Relaxed structures: Zr5NO2

Films of Zr5NO2 were cut with (100) or (110) faces. Each has the bulk's composition, and bare surfaces. Indices refer to the conventional cell of the ordered crystal (C2/c). The in-plane lattice was held at the bulk's, and all atoms relaxed.

Zr5NO2 (C2/c), relaxed in PBEsol:
{"group": "C2/c", "cell": {"a": 10.85, "b": 5.588, "c": 8.269, "beta": 110.82}, "sites": [["N", "4a", 0, 0, 0], ["O", "8f", 0.1032, 0.5, 0.6944], ["Zr", "4e", 0, 0.1683, 0.25], ["Zr", "8f", 0.0962, 0.3258, 0.9461], ["Zr", "8f", 0.2017, 0.1616, 0.6486]]}

Zr5NO2 (C2/c), relaxed in r2SCAN+rVV10:
{"group": "C2/c", "cell": {"a": 10.924, "b": 5.612, "c": 8.335, "beta": 110.87}, "sites": [["N", "4a", 0, 0, 0], ["O", "8f", 0.1006, 0.4986, 0.1903], ["Zr", "4e", 0, 0.1671, 0.25], ["Zr", "8f", 0.0981, 0.325, 0.9451], ["Zr", "8f", 0.2026, 0.1633, 0.6483]]}

The (100) surface of Zr5NO2 (C2/c), 10.1 Å film, relaxed in r2SCAN:
32
Lattice="5.6262 0 0 0 8.3554 0 0 0 22.1651" pbc="T T F"
Zr 3.783 1.78 6.668
Zr 1.843 5.958 6.668
O 5.614 0.996 7.436
O 0.012 5.174 7.436
Zr 0.892 3.079 7.623
Zr 4.734 7.257 7.623
Zr 1.891 0.156 8.442
Zr 3.735 4.334 8.442
N 2.765 2.26 8.535
N 2.861 6.437 8.535
Zr 4.64 1.417 9.54
Zr 0.986 5.594 9.54
O 0.005 3.465 9.571
O 5.622 7.643 9.571
Zr 1.908 2.665 10.588
Zr 3.718 6.843 10.588
Zr 4.721 4.025 11.577
Zr 0.905 8.203 11.577
Zr 3.799 1.096 12.625
O 2.818 3.225 12.594
Zr 1.827 5.274 12.625
O 2.808 7.402 12.594
N 0.048 0.253 13.63
N 5.579 4.431 13.63
Zr 0.922 2.356 13.724
Zr 4.704 6.534 13.724
Zr 3.705 3.611 14.542
Zr 1.921 7.789 14.542
O 2.825 1.517 14.729
O 2.801 5.694 14.729
Zr 4.656 0.732 15.497
Zr 0.97 4.91 15.497

The (100) surface of Zr5NO2 (C2/c), 10.1 Å film, relaxed in PBEsol:
32
Lattice="5.5877 0 0 0 8.2688 0 0 0 22.1651" pbc="T T F"
Zr 3.751 1.77 6.708
Zr 1.837 5.905 6.708
O 5.576 0.969 7.423
O 0.011 5.104 7.423
Zr 0.896 3.037 7.657
Zr 4.692 7.171 7.657
Zr 1.873 0.163 8.467
Zr 3.714 4.298 8.467
N 2.755 2.244 8.566
N 2.833 6.379 8.566
Zr 4.617 1.411 9.529
Zr 0.97 5.545 9.529
O 0.009 3.447 9.596
O 5.579 7.581 9.596
Zr 1.899 2.643 10.585
Zr 3.688 6.777 10.585
Zr 4.693 3.978 11.58
Zr 0.894 8.113 11.58
Zr 3.764 1.076 12.636
O 2.802 3.174 12.569
Zr 1.824 5.21 12.636
O 2.785 7.309 12.569
N 0.039 0.242 13.599
N 5.548 4.377 13.599
Zr 0.92 2.323 13.698
Zr 4.667 6.458 13.698
Zr 3.69 3.584 14.508
Zr 1.898 7.719 14.508
O 2.805 1.517 14.742
O 2.782 5.651 14.742
Zr 4.631 0.716 15.457
Zr 0.957 4.851 15.457

The (100) surface of Zr5NO2 (C2/c), 10.1 Å film, relaxed in r2SCAN+rVV10:
32
Lattice="5.6112 0 0 0 8.3347 0 0 0 22.1651" pbc="T T F"
Zr 3.773 1.78 6.666
Zr 1.838 5.947 6.666
O 5.597 0.997 7.445
O 0.014 5.164 7.445
Zr 0.891 3.074 7.626
Zr 4.72 7.242 7.626
Zr 1.883 0.156 8.45
Zr 3.728 4.323 8.45
N 2.759 2.253 8.537
N 2.852 6.421 8.537
Zr 4.627 1.413 9.543
Zr 0.984 5.58 9.543
O 0.001 3.457 9.574
O 5.61 7.624 9.574
Zr 1.9 2.66 10.59
Zr 3.711 6.827 10.59
Zr 4.706 4.014 11.575
Zr 0.905 8.182 11.575
Zr 3.789 1.094 12.622
O 2.807 3.217 12.591
Zr 1.822 5.261 12.622
O 2.805 7.384 12.591
N 0.046 0.253 13.628
N 5.565 4.421 13.628
Zr 0.922 2.351 13.715
Zr 4.689 6.518 13.715
Zr 3.697 3.6 14.539
Zr 1.914 7.767 14.539
O 2.819 1.51 14.72
O 2.792 5.677 14.72
Zr 4.643 0.726 15.499
Zr 0.968 4.894 15.499

The (110) surface of Zr5NO2 (C2/c), 9.8 Å film, relaxed in r2SCAN:
32
Lattice="8.3554 -0.0022 0 -1.9491 5.8385 0 0 0 22.0245" pbc="T T F"
Zr 3.079 3.365 6.564
O 3.694 5.355 6.616
Zr 5.709 1.664 6.925
O -0.748 5.244 6.91
Zr 5.644 4.885 7.46
Zr 0.127 3.531 7.697
Zr 1.787 0.882 8.272
N 6.377 3.087 8.53
N 2.277 3.166 8.519
Zr 2.686 5.408 8.819
Zr 4.318 2.673 9.405
Zr 7.27 1.323 9.64
Zr -1.48 4.478 10.362
O 1.065 0.834 10.479
O 5.212 0.897 10.571
Zr 1.408 3.097 10.579
Zr 3.052 0.424 11.445
O -0.753 2.623 11.454
O 3.394 2.687 11.546
Zr 3.99 4.881 11.663
Zr 5.545 2.196 12.385
Zr 0.142 0.848 12.619
Zr -0.176 3.951 13.205
N 2.182 0.355 13.505
N 6.438 0.431 13.495
Zr 2.673 2.638 13.752
Zr 2.383 5.828 14.327
Zr 5.221 4.472 14.564
Zr 7.105 1.855 15.1
O 3.258 4.115 15.115
O -1.184 4.004 15.409
Zr 1.381 0.156 15.461

The (110) surface of Zr5NO2 (C2/c), 9.8 Å film, relaxed in PBEsol:
32
Lattice="8.2688 -0.0007 0 -1.9279 5.7895 0 0 0 22.0245" pbc="T T F"
Zr 3.048 3.33 6.608
O 3.636 5.318 6.661
O -0.732 5.216 6.909
Zr 5.666 1.661 6.958
Zr 5.588 4.849 7.485
Zr 0.112 3.505 7.714
Zr 1.775 0.872 8.293
N 2.24 3.131 8.542
N 6.309 3.067 8.549
Zr 2.651 5.351 8.824
Zr 4.273 2.663 9.426
Zr 7.173 1.326 9.666
Zr -1.445 4.435 10.348
O 1.031 0.811 10.45
O 5.136 0.872 10.556
Zr 1.403 3.047 10.581
Zr 3.011 0.445 11.444
O -0.722 2.62 11.469
O 3.383 2.681 11.574
Zr 3.931 4.847 11.677
Zr 5.509 2.166 12.359
Zr 0.14 0.83 12.599
Zr -0.165 3.93 13.2
N 2.174 0.361 13.483
N 6.373 0.424 13.476
Zr 2.639 2.62 13.732
Zr 2.374 5.777 14.311
Zr 5.166 4.432 14.539
Zr 7.016 1.831 15.067
O 3.218 4.065 15.116
Zr 1.366 0.162 15.416
O -1.151 3.964 15.363

The (110) surface of Zr5NO2 (C2/c), 9.8 Å film, relaxed in r2SCAN+rVV10:
32
Lattice="8.3347 -0.0014 0 -1.9438 5.8246 0 0 0 22.0245" pbc="T T F"
Zr 3.07 3.352 6.567
O 3.679 5.341 6.624
Zr 5.698 1.661 6.927
O -0.743 5.232 6.914
Zr 5.63 4.877 7.467
Zr 0.123 3.518 7.7
Zr 1.784 0.879 8.281
N 6.362 3.081 8.536
N 2.27 3.157 8.523
Zr 2.678 5.395 8.82
Zr 4.307 2.668 9.409
Zr 7.251 1.318 9.644
Zr -1.476 4.468 10.364
O 1.062 0.832 10.48
O 5.199 0.895 10.57
Zr 1.402 3.092 10.582
Zr 3.046 0.421 11.442
O -0.75 2.618 11.454
O 3.387 2.681 11.544
Zr 3.98 4.869 11.66
Zr 5.532 2.194 12.38
Zr 0.142 0.845 12.615
Zr -0.173 3.942 13.204
N 2.179 0.356 13.501
N 6.421 0.43 13.488
Zr 2.664 2.634 13.744
Zr 2.381 5.819 14.325
Zr 5.21 4.459 14.558
Zr 7.085 1.85 15.097
O 3.247 4.106 15.11
O -1.174 3.996 15.4
Zr 1.379 0.161 15.458
